Computed properties of RuCoNi2 (R3m)

RuCoNi2 was modelled from FeCoNi2 (R3m; itself made from Fe by substitution) by replacing Fe by Ru.

Method
The geometry is from PBEsol (VASP, 500 eV cutoff) under symmetry constraints. Single-point runs followed with r2SCAN+rVV10 (VASP). Values from the machine-learned potential MACE-MPA-0 follow a separate relaxation.

Computing times, on virtual CPUs of a shared server
Method | k-points | One run
PBEsol (VASP) | 11×11×11 | 3.1 min on 8 CPUs
r2SCAN+rVV10 (VASP) | 11×11×11 | 13 min on 16 CPUs
MACE-MPA-0 | n/a | under 1 s on 1 CPU
One run is the wall time to compute the 8-atom cell from scratch, at fixed geometry with those k-points, plus any analysis of its bands, orbitals and charges, which differs between methods.

A machine-learned potential finds that this structure, once disturbed, distorts and gains at least 114 meV per atom. The density of states is a broadened average over interpolated bands, and can be 20% or more from the value at the Fermi level itself. Bulk RuCoNi2 was computed with parallel spins. At its relaxed geometry under PBEsol, one antiparallel start ends about 115 meV per magnetic atom higher, and no other order was tried.

Structure
Trigonal, R3m (No. 160, hexagonal axes), with a = 3.994 Å, c = 19.542 Å
Ru 3a (0, 0, 0.3721), 3a (0, 0, 0.6283)
Co 3a (0, 0, 0.5010), 3a (0, 0, 0.8777)
Ni 3a (0, 0, 0.0000), 3a (0, 0, 0.7580), 3a (0, 0, 0.1216), 3a (0, 0, 0.2414)

Stability
At 0 K, MACE-MPA-0 finds it unstable against strain. In PBEsol it is unstable against its elements.

Properties
Property | Method and value
Formation energy (eV/atom) | PBEsol gives 0.220, MACE-MPA-0 gives 0.219
Spin moment per atom (μB) | PBEsol gives 0.49, r2SCAN+rVV10 gives 0.69
Volume per atom (Å³) | PBEsol gives 11.25, MACE-MPA-0 gives 11.88
Density of states at E_F (states/eV per atom) | PBEsol gives 1.35, r2SCAN+rVV10 gives 1.13

It has no band gap in PBEsol, and the states at the Fermi level are mainly Ni d, Co d and Ru d.